Relaxed structures: Sc3Pd2

Films of Sc3Pd2 with (110) faces were cut to different thicknesses. Each has the bulk's composition, and bare surfaces. The in-plane lattice was held at the bulk's, and all atoms relaxed.

Sc3Pd2 (P4/mmm), relaxed in PBEsol:
{"group": "P4/mmm", "cell": {"a": 3.263, "c": 17.57}, "sites": [["Pd", "2h", 0.5, 0.5, 0.0944], ["Pd", "2h", 0.5, 0.5, 0.2795], ["Sc", "1a", 0, 0, 0], ["Sc", "1d", 0.5, 0.5, 0.5], ["Sc", "2g", 0, 0, 0.1868], ["Sc", "2g", 0, 0, 0.3723]]}

The (110) surface of Sc3Pd2 (P4/mmm), 4.6 Å film, relaxed in r2SCAN:
20
Lattice="17.8841 0 0 0 4.6541 0 0 0 15.3077" pbc="T T F"
Sc 0 2.327 6.465
Sc 3.285 2.327 6.464
Sc 14.599 2.327 6.464
Sc 6.556 2.327 6.554
Sc 11.328 2.327 6.554
Pd 1.641 0 6.738
Pd 4.909 0 6.707
Sc 8.942 0 6.721
Pd 12.975 0 6.707
Pd 16.243 0 6.738
Pd 1.641 2.327 8.569
Pd 4.909 2.327 8.6
Sc 8.942 2.327 8.586
Pd 12.975 2.327 8.6
Pd 16.243 2.327 8.569
Sc 0 0 8.842
Sc 3.285 0 8.843
Sc 6.556 0 8.753
Sc 11.328 0 8.753
Sc 14.599 0 8.843

The (110) surface of Sc3Pd2 (P4/mmm), 4.6 Å film, relaxed in PBEsol:
20
Lattice="17.573 0 0 0 4.615 0 0 0 15.3077" pbc="T T F"
Sc 0 2.307 6.459
Sc 3.245 2.307 6.454
Sc 6.476 2.307 6.547
Sc 11.097 2.307 6.547
Sc 14.328 2.307 6.454
Pd 1.623 0 6.75
Pd 4.844 0 6.72
Sc 8.786 0 6.72
Pd 12.729 0 6.72
Pd 15.95 0 6.75
Pd 1.623 2.307 8.558
Pd 4.844 2.307 8.588
Sc 8.786 2.307 8.587
Pd 12.729 2.307 8.588
Pd 15.95 2.307 8.558
Sc 0 0 8.849
Sc 6.476 0 8.76
Sc 11.097 0 8.76
Sc 3.245 0 8.853
Sc 14.328 0 8.853

The (110) surface of Sc3Pd2 (P4/mmm), 6.9 Å film, relaxed in r2SCAN:
30
Lattice="17.8841 0 0 0 4.6541 0 0 0 17.6155" pbc="T T F"
Sc 3.243 2.327 6.446
Sc 14.641 2.327 6.446
Sc 0 2.327 6.45
Sc 6.469 2.327 6.62
Sc 11.415 2.327 6.62
Pd 1.622 0 6.662
Pd 4.902 0 6.676
Pd 12.982 0 6.676
Pd 16.263 0 6.662
Sc 8.942 0 6.799
Sc 0 0 8.808
Sc 3.236 0 8.808
Sc 6.514 0 8.808
Sc 11.37 0 8.808
Sc 14.648 0 8.808
Pd 1.596 2.327 8.808
Pd 4.741 2.327 8.808
Sc 8.942 2.327 8.808
Pd 13.143 2.327 8.808
Pd 16.288 2.327 8.808
Sc 8.942 0 10.817
Pd 4.902 0 10.939
Pd 12.982 0 10.939
Pd 1.622 0 10.953
Pd 16.263 0 10.953
Sc 6.469 2.327 10.996
Sc 11.415 2.327 10.996
Sc 0 2.327 11.165
Sc 3.243 2.327 11.169
Sc 14.641 2.327 11.169

The (110) surface of Sc3Pd2 (P4/mmm), 6.9 Å film, relaxed in PBEsol:
30
Lattice="17.573 0 0 0 4.615 0 0 0 17.6155" pbc="T T F"
Sc 0 2.307 6.475
Sc 3.222 2.307 6.468
Sc 14.351 2.307 6.468
Sc 6.416 2.307 6.61
Sc 11.157 2.307 6.61
Pd 1.618 0 6.69
Pd 4.879 0 6.695
Sc 8.786 0 6.69
Pd 12.694 0 6.695
Pd 15.955 0 6.69
Sc 0 0 8.808
Sc 3.246 0 8.808
Sc 6.549 0 8.808
Sc 11.024 0 8.808
Sc 14.327 0 8.808
Pd 1.617 2.307 8.808
Pd 4.769 2.307 8.808
Sc 8.786 2.307 8.808
Pd 12.804 2.307 8.808
Pd 15.956 2.307 8.808
Pd 1.618 0 10.926
Pd 4.879 0 10.92
Sc 8.786 0 10.926
Pd 12.694 0 10.92
Pd 15.955 0 10.926
Sc 6.416 2.307 11.005
Sc 11.157 2.307 11.005
Sc 0 2.307 11.14
Sc 3.222 2.307 11.147
Sc 14.351 2.307 11.147

The (110) surface of Sc3Pd2 (P4/mmm), 9.2 Å film, relaxed in r2SCAN:
40
Lattice="17.8841 0 0 0 4.6541 0 0 0 19.9232" pbc="T T F"
Sc 0 2.327 6.476
Sc 3.296 2.327 6.466
Sc 14.588 2.327 6.466
Sc 8.942 0 6.624
Sc 6.541 2.327 6.557
Sc 11.343 2.327 6.557
Pd 1.651 0 6.727
Pd 4.937 0 6.691
Pd 12.947 0 6.691
Pd 16.233 0 6.727
Sc 8.942 2.327 8.663
Sc 0 0 8.832
Sc 3.319 0 8.819
Sc 6.624 0 8.775
Sc 11.26 0 8.775
Sc 14.565 0 8.819
Pd 1.665 2.327 8.764
Pd 4.94 2.327 8.788
Pd 12.944 2.327 8.788
Pd 16.219 2.327 8.764
Pd 4.94 0 11.135
Pd 12.944 0 11.135
Sc 0 2.327 11.092
Sc 3.319 2.327 11.104
Sc 6.624 2.327 11.148
Sc 11.26 2.327 11.148
Sc 14.565 2.327 11.104
Pd 1.665 0 11.16
Pd 16.219 0 11.16
Sc 8.942 0 11.26
Pd 1.651 2.327 13.196
Pd 4.937 2.327 13.233
Pd 12.947 2.327 13.233
Pd 16.233 2.327 13.196
Sc 8.942 2.327 13.299
Sc 0 0 13.447
Sc 6.541 0 13.366
Sc 11.343 0 13.366
Sc 3.296 0 13.457
Sc 14.588 0 13.457

The (110) surface of Sc3Pd2 (P4/mmm), 9.2 Å film, relaxed in PBEsol:
40
Lattice="17.573 0 0 0 4.615 0 0 0 19.9232" pbc="T T F"
Sc 0 2.307 6.501
Sc 3.263 2.307 6.481
Sc 14.31 2.307 6.481
Sc 8.786 0 6.622
Sc 6.466 2.307 6.565
Sc 11.107 2.307 6.565
Pd 4.891 0 6.71
Pd 12.682 0 6.71
Pd 1.638 0 6.753
Pd 15.935 0 6.753
Sc 8.786 2.307 8.678
Sc 0 0 8.847
Sc 3.294 0 8.834
Sc 6.573 0 8.793
Sc 11 0 8.793
Sc 14.279 0 8.834
Pd 1.656 2.307 8.766
Pd 4.895 2.307 8.781
Pd 12.678 2.307 8.781
Pd 15.917 2.307 8.766
Pd 4.895 0 11.142
Pd 12.678 0 11.142
Sc 0 2.307 11.076
Sc 3.294 2.307 11.089
Sc 6.573 2.307 11.131
Sc 11 2.307 11.131
Sc 14.279 2.307 11.089
Pd 1.656 0 11.157
Sc 8.786 0 11.245
Pd 15.917 0 11.157
Pd 1.638 2.307 13.17
Pd 4.891 2.307 13.213
Pd 12.682 2.307 13.213
Pd 15.935 2.307 13.17
Sc 8.786 2.307 13.301
Sc 0 0 13.422
Sc 3.263 0 13.442
Sc 6.466 0 13.358
Sc 11.107 0 13.358
Sc 14.31 0 13.442
